Crystal record: Ca4BiSbO (Cmcm)

Ca4BiSbO was built from Ba4Sb2O (I4/mmm) by replacing Ba by Ca, then replacing 50% of the Sb by Bi in an ordered pattern.

Method
We optimised the atoms and lattice with plane-wave r2SCAN in VASP, keeping the symmetry. We then ran the hybrid PBE0@PBE (GPAW) on the result. For comparison we relaxed it with PBE (VASP) and the machine-learned potential SevenNet-0.

Computing times, on virtual CPUs of a shared server
Method | k-points | One run
r2SCAN (VASP) | 4×4×4 | not given
r2SCAN (GPAW) | 4×4×4 | 34 min on 8 CPUs
PBE (VASP) | 4×4×4 | not given
rSCAN (VASP) | 4×4×4 | not given
PBE0@PBE (GPAW) | 2×2×2 | 3.8 min on 8 CPUs
SevenNet-0 | n/a | under 1 s on 1 CPU
One run is the wall time to compute the 14-atom cell from scratch, at fixed geometry with those k-points, plus any analysis of its bands, orbitals and charges, which differs between methods.

Spin-orbit coupling is left out of the properties listed below, though the crystal holds Bi.

Structure
{"space_group": "Cmcm (No. 63)", "abc_angstrom": [6.673, 16.431, 6.674], "angles": [90, 90, 90], "sites": [["O", "4c", 0, 0.2527, 0.25], ["Sb", "4c", 0, 0.1118, 0.75], ["Bi", "4c", 0, 0.6087, 0.25], ["Ca", "4c", 0, 0.0829, 0.25], ["Ca", "4c", 0, 0.4118, 0.25], ["Ca", "8d", 0.25, 0.25, 0]]}

Stability
At 0 K, SevenNet-0 finds no imaginary vibration in a supercell of 56 atoms.

Properties
Property | Method and value
Band gap (eV) | r2SCAN gives 1.23, PBE0@PBE gives 2.31, PBE gives 0.86
Formation energy (eV/atom) | r2SCAN gives −1.800, PBE gives −1.576, SevenNet-0 gives −1.588
Volume per atom (Å³) | r2SCAN gives 26.13, PBE gives 26.48, SevenNet-0 gives 26.57
Bulk modulus (GPa) | SevenNet-0 gives 42
Harmonic-mean electron mass (m_e) | r2SCAN gives 0.240, PBE gives 0.220
Harmonic-mean hole mass (m_e) | r2SCAN gives 0.26, PBE gives 0.22

In r2SCAN the gap is indirect; the valence edge is mainly Bi p and Sb p; the conduction edge is mainly Ca d.